Relaxed structures: Ti2Ni2AlSb

In Ti2Ni2AlSb, one Ti atom in 8 (site 1 of 2) was replaced by Y or Zr. All runs used one cell of 24 atoms, in which the atoms and the lattice relaxed.

Y substituting for Ti (site 1 of 2) in Ti2Ni2AlSb (R3m), 1 in 8, relaxed in PBEsol (Quantum ESPRESSO):
{"group": "R3m", "cell": {"a": 8.192, "c": 20.396}, "sites": [["Al", "3a", 0, 0, 0.7494], ["Al", "9b", 0.1724, 0.3448, 0.0845], ["Ni", "3a", 0, 0, 0.1299], ["Ni", "3a", 0, 0, 0.6278], ["Ni", "9b", 0.1669, 0.3337, 0.4561], ["Ni", "9b", 0.1719, 0.3438, 0.959], ["Sb", "3a", 0, 0, 0.2499], ["Sb", "9b", 0.0048, 0.5024, 0.2476], ["Ti", "3a", 0, 0, 0.4971], ["Ti", "9b", 0.0006, 0.5003, 0.0045], ["Ti", "9b", 0.1668, 0.3336, 0.8285], ["Y", "3a", 0, 0, 0.0052]]}

Zr substituting for Ti (site 1 of 2) in Ti2Ni2AlSb (R3m), 1 in 8, relaxed in PBEsol (Quantum ESPRESSO):
{"group": "R3m", "cell": {"a": 8.17, "c": 20.191}, "sites": [["Al", "3a", 0, 0, 0.7501], ["Al", "9b", 0.1691, 0.3381, 0.0845], ["Ni", "3a", 0, 0, 0.1256], ["Ni", "3a", 0, 0, 0.6278], ["Ni", "9b", 0.1667, 0.3334, 0.456], ["Ni", "9b", 0.169, 0.338, 0.9601], ["Sb", "3a", 0, 0, 0.2495], ["Sb", "9b", 0.0036, 0.5018, 0.2483], ["Ti", "3a", 0, 0, 0.4954], ["Ti", "9b", 0.0003, 0.5002, 0.0052], ["Ti", "9b", 0.167, 0.334, 0.8283], ["Zr", "3a", 0, 0, 0.0047]]}
